Relaxed structures: PtNi3Al4

In PtNi3Al4, every Al atom was replaced by Zn or In. Each began in the structure of PtNi3Al4, and the atoms and the lattice relaxed within its symmetry.

PtNi3Zn4 (R3), held on the lattice of PtNi3Al4, relaxed in PBE (VASP):
{"group": "R3", "cell": {"a": 6.651, "c": 8.188}, "sites": [["Ni", "9b", 0.0907, 0.7012, 0.5494], ["Pt", "3a", 0, 0, 0.3573], ["Zn", "3a", 0, 0, 0.6703], ["Zn", "9b", 0.0268, 0.2599, 0.1081]]}
